Relaxed structures: RuNi6Al

A uniaxial stress strained RuNi6Al along [110]. Positive strain is tensile. Indices refer to the conventional cell of the ordered crystal (P4/mmm). On the cubic axes of the simpler crystal in which Al and Ru aren't told apart, [110] is of the type <100>. The atoms and the rest of the lattice relaxed, so that the only stress is the imposed one.

RuNi6Al (P4/mmm), -0.8% uniaxial strain along [110], spin-polarized, relaxed in PBE (VASP):
{"group": "Cmmm", "cell": {"a": 7.105, "b": 7.189, "c": 3.619}, "sites": [["Al", "2a", 0, 0, 0], ["Ni", "4e", 0.25, 0.25, 0], ["Ni", "4h", 0.2496, 0, 0.5], ["Ni", "4j", 0, 0.2508, 0.5], ["Ru", "2b", 0, 0.5, 0]]}

RuNi6Al (P4/mmm), +0.8% uniaxial strain along [110], spin-polarized, relaxed in PBE (VASP):
{"group": "Cmmm", "cell": {"a": 7.135, "b": 7.219, "c": 3.602}, "sites": [["Al", "2a", 0, 0, 0], ["Ni", "4e", 0.25, 0.25, 0], ["Ni", "4h", 0.2496, 0, 0.5], ["Ni", "4j", 0, 0.2508, 0.5], ["Ru", "2b", 0, 0.5, 0]]}

RuNi6Al (P4/mmm), +1.6% uniaxial strain along [110], spin-polarized, relaxed in PBE (VASP):
{"group": "Cmmm", "cell": {"a": 7.109, "b": 7.276, "c": 3.594}, "sites": [["Al", "2a", 0, 0, 0], ["Ni", "4e", 0.25, 0.25, 0], ["Ni", "4h", 0.249, 0, 0.5], ["Ni", "4j", 0, 0.2514, 0.5], ["Ru", "2b", 0, 0.5, 0]]}

RuNi6Al (P4/mmm), +1.6% uniaxial strain along [110], other dimensions held, spin-polarized, relaxed in PBE (VASP):
{"group": "Cmmm", "cell": {"a": 7.162, "b": 7.276, "c": 3.61}, "sites": [["Al", "2a", 0, 0, 0], ["Ni", "4e", 0.25, 0.25, 0], ["Ni", "4h", 0.2496, 0, 0.5], ["Ni", "4j", 0, 0.2512, 0.5], ["Ru", "2b", 0, 0.5, 0]]}
